Relaxed structures: Ga4Al3P4As3

One point defect at a time was put into Ga4Al3P4As3: As-on-Al antisite (site 1 of 3); P vacancy (site 1 of 4); Ga vacancy (site 3 of 4). The perfect cell has 28 atoms. Its lattice was held, and the atoms relaxed.

A neutral As-on-Al antisite (site 1 of 3) in Ga4Al3P4As3 (Imm2), 28-atom cell, relaxed in r2SCAN:
28
Lattice="-3.9304 -3.9303 0 3.9304 -3.9303 0 -1.9652 1.9652 19.4042" pbc="T T T"
As -1.965 -3.916 1.345
As 1.965 -3.945 1.345
Ga -1.965 -1.965 2.793
Ga 1.965 -1.965 2.761
As -0.008 -5.896 4.202
As 0.008 -1.964 4.202
Ga 0 -3.93 5.632
Ga 0 0 5.636
P -1.963 -3.928 6.965
P 1.963 -3.933 6.965
Ga -1.965 -1.965 8.301
Ga 1.965 -1.965 8.297
As -3.931 -1.973 9.731
As 0.001 -1.958 9.731
Al 0 -3.93 11.146
Al 0 0 11.176
P -1.951 -3.93 12.503
P -1.979 0 12.503
Al -1.965 -1.965 13.846
Al 1.965 -1.965 13.846
P -3.93 -2.063 15.167
P 0 -1.867 15.167
As 0 -3.93 16.586
Al 0 0 16.58
P -2.068 -3.93 18
P -1.863 0 18
Ga -1.965 -1.965 19.319
Ga 1.965 -1.965 19.319

A neutral As-on-Al antisite (site 1 of 3) in Ga4Al3P4As3 (Imm2), 28-atom cell, relaxed in PBEsol:
28
Lattice="-3.925 -3.925 0 3.925 -3.925 0 -1.9625 1.9625 19.356" pbc="T T T"
As -1.962 -3.912 1.336
As 1.962 -3.938 1.336
Ga -1.963 -1.962 2.783
Ga 1.963 -1.962 2.751
As -0.008 -5.889 4.191
As 0.008 -1.961 4.191
Ga 0 -3.925 5.62
Ga 0 0 5.624
P -1.96 -3.922 6.948
P 1.96 -3.927 6.948
Ga -1.963 -1.962 8.28
Ga 1.963 -1.962 8.275
As -3.926 -1.971 9.707
As 0.001 -1.954 9.707
Al 0 -3.925 11.124
Al 0 0 11.154
P -1.949 -3.925 12.479
P -1.976 0 12.479
Al -1.963 -1.962 13.817
Al 1.963 -1.962 13.817
P -3.925 -2.05 15.137
P 0 -1.875 15.137
As 0 -3.925 16.544
Al 0 0 16.537
P -2.058 -3.925 17.948
P -1.867 0 17.948
Ga -1.963 -1.962 19.262
Ga 1.963 -1.962 19.263

A neutral P vacancy (site 1 of 4) in Ga4Al3P4As3 (Imm2), 28-atom cell, relaxed in r2SCAN:
27
Lattice="-3.9304 -3.9303 0 3.9304 -3.9303 0 -1.9652 1.9652 19.4042" pbc="T T T"
As -1.981 -3.872 1.249
As 1.95 -3.842 1.243
Ga -1.981 -5.84 2.727
Ga -1.979 -1.911 2.704
As -0.01 -5.898 4.171
As -0.02 -1.97 4.174
Ga -0.015 -3.955 5.646
Ga -0.015 -0.021 5.64
P -1.984 -3.997 7.004
P 1.954 -3.995 7.003
Ga -1.971 -2.048 8.375
Ga 1.94 -2.048 8.377
As -3.945 -2.088 9.822
As -0.016 -2.121 9.852
Al -0.015 -4.113 11.346
Al -0.015 -0.134 11.273
P -2.027 -4.155 12.683
P -1.934 -0.225 12.683
Al -1.892 -2.211 14.088
Al 1.862 -2.211 14.088
P -3.945 -1.818 15.227
Al -0.015 -3.454 16.022
Al -3.946 -3.378 16.899
P -1.849 -3.783 17.784
P -2.112 0.147 17.784
Ga -1.977 -5.755 19.187
Ga -1.983 -1.826 19.187

A neutral P vacancy (site 1 of 4) in Ga4Al3P4As3 (Imm2), 28-atom cell, relaxed in PBEsol:
27
Lattice="-3.925 -3.925 0 3.925 -3.925 0 -1.9625 1.9625 19.356" pbc="T T T"
As -1.978 -3.881 1.233
As 1.948 -3.847 1.218
Ga -1.979 -5.844 2.713
Ga -1.976 -1.916 2.683
As -0.008 -5.895 4.155
As -0.022 -1.973 4.16
Ga -0.016 -3.953 5.635
Ga -0.014 -0.022 5.627
P -1.982 -3.989 6.991
P 1.952 -3.986 6.99
Ga -1.964 -2.039 8.359
Ga 1.934 -2.039 8.361
As -3.94 -2.07 9.802
As -0.016 -2.109 9.844
Al -0.015 -4.098 11.343
Al -0.015 -0.114 11.259
P -2.026 -4.135 12.676
P -1.929 -0.21 12.676
Al -1.866 -2.19 14.077
Al 1.838 -2.19 14.076
P -3.94 -1.798 15.189
Al -0.016 -3.436 15.992
Al -3.941 -3.405 16.829
P -1.834 -3.798 17.718
P -2.122 0.127 17.718
Ga -1.968 -5.767 19.115
Ga -1.987 -1.842 19.116

A neutral Ga vacancy (site 3 of 4) in Ga4Al3P4As3 (Imm2), 28-atom cell, relaxed in r2SCAN:
27
Lattice="-3.9304 -3.9303 0 3.9304 -3.9303 0 -1.9652 1.9652 19.4042" pbc="T T T"
As -1.975 -3.93 1.36
As 1.975 -3.93 1.36
Ga -1.965 -1.965 2.84
Ga 1.965 -1.965 2.84
As 0 -5.823 4.274
As 0 -2.038 4.274
Ga 0 0 5.645
P -1.955 -3.93 6.891
P 1.955 -3.93 6.891
Ga -1.965 -1.965 8.201
Ga 1.965 -1.965 8.201
As 0 -5.894 9.697
As 0 -1.966 9.697
Al 0 -3.93 11.148
Al 0 0 11.139
P -1.968 -3.93 12.513
P -1.963 0 12.513
Al -1.965 -1.965 13.872
Al 1.965 -1.965 13.872
P -3.931 -1.965 15.238
P 0 -1.966 15.238
Al 0 -3.93 16.598
Al 0 0 16.597
P -1.965 -3.928 17.954
P -1.965 -0.002 17.954
Ga -1.965 -1.965 19.32
Ga 1.965 -1.965 19.309

A neutral Ga vacancy (site 3 of 4) in Ga4Al3P4As3 (Imm2), 28-atom cell, relaxed in PBEsol:
27
Lattice="-3.925 -3.925 0 3.925 -3.925 0 -1.9625 1.9625 19.356" pbc="T T T"
As -1.991 -3.925 1.416
As 1.991 -3.925 1.416
Ga -1.963 -1.962 2.904
Ga 1.963 -1.962 2.904
As 0 -5.705 4.368
As 0 -2.145 4.368
Ga 0 0 5.595
P -1.903 -3.925 6.778
P 1.903 -3.925 6.778
Ga -1.963 -1.962 8.112
Ga 1.963 -1.962 8.112
As 0 -5.896 9.611
As 0 -1.954 9.611
Al 0 -3.925 11.071
Al 0 0 11.079
P -1.961 -3.924 12.455
P -1.964 -0.001 12.455
Al -1.963 -1.962 13.826
Al 1.963 -1.962 13.823
P -3.927 -1.963 15.201
P 0.002 -1.962 15.201
Al 0 -3.925 16.572
Al 0 0 16.572
P -1.962 -3.915 17.942
P -1.963 -0.01 17.942
Ga -1.963 -1.962 19.332
Ga 1.963 -1.962 19.283
